Computed properties of IrSeSO8 (Cm)

IrSeSO8 was derived from RhS2O8 (C2/m) by replacing 50% of the S by Se in an ordered pattern, then replacing Rh by Ir.

rev-vdW-DF2: plane-wave DFT (VASP), gave the structure
MACE-MPA-0+D3(BJ): machine-learned potential, relaxed for itself
r2SCAN+D3(BJ): meta-GGA DFT (VASP), relaxed for itself

Computing times, on virtual CPUs of a shared AMD EPYC server
Method | k-points | One run
rev-vdW-DF2 (VASP) | 5×5×6 | 2.4 min on 8 CPUs
r2SCAN+D3(BJ) (VASP) | 5×5×6 | 2.6 min on 12 CPUs
r2SCAN0 (VASP) | 3×3×3 | 8.2 min on 16 CPUs
HSE06+D3(BJ) (VASP) | 3×3×4 | 23 min on 16 CPUs
MACE-MPA-0+D3(BJ) | n/a | under 1 s on 1 CPU
One run is the wall time to compute the 11-atom cell from scratch, at fixed geometry with those k-points, plus any analysis of its bands, orbitals and charges, which differs between methods. Semilocal runs correct the energies, forces and stresses of HSE06+D3(BJ) (VASP) for a coarse k-mesh, and a single run's time leaves them out.

A machine-learned potential finds that this structure, once disturbed, distorts and gains at least 8 meV per atom. rev-vdW-DF2 often misses the gap of magnetic compounds like this one. The formation energy's elemental references include the S8 molecule. Optical values are for the mean permittivity over polarisations, from direct transitions, broadened by 0.1 eV or more, and lack excitons, local fields and phonons. They have a k-mesh of their own (8×8×8), which can leave them a few per cent off. In tests on transparent crystals, the index at 589 nm was typically 11% too high in PBEsol and 6% too high in r2SCAN. Where d or f shells are partly filled, semilocal DFT can put their empty levels several eV too low, or make an insulator a metal, and the spectrum is then far off. In tests on known crystals, the index and extinction at 193 nm were typically 0.1 off, and at times 0.6. The spins were started parallel, and another order may lie lower.

The crystal is monoclinic, Cm (No. 8), with a = 9.527 Å, b = 6.834 Å, c = 4.757 Å, β = 101.3°. Its sites are O 2a (0.174, 0, 0.287), 2a (0.826, 0, 0.669), 2a (0.379, 0, 0.762), 2a (0.649, 0, 0.242), 4b (0.102, 0.183, 0.788), 4b (0.382, 0.329, 0.234); Se 2a (0.207, 0, 0.658); S 2a (0.800, 0, 0.342); Ir 2a (0.996, 0, 0.997).

Property | rev-vdW-DF2 | MACE-MPA-0+D3(BJ) | r2SCAN+D3(BJ)
Formation energy (eV/atom) | −0.803 | −0.921 | −0.815
Spin moment per atom (μB) | 0.09 | n/a | 0.09
Volume per atom (Å³) | 13.81 | 15.17 | 13.45
Reflectance at 589 nm (%) | 15.0 | n/a | 14.6
Refractive index at 589 nm | 2.15 | n/a | 2.18
Extinction coefficient at 193 nm | 0.95 | n/a | 0.77

It has no band gap in rev-vdW-DF2.

At 0 K, MACE-MPA-0+D3(BJ) finds no imaginary vibration in a supercell of 22 atoms.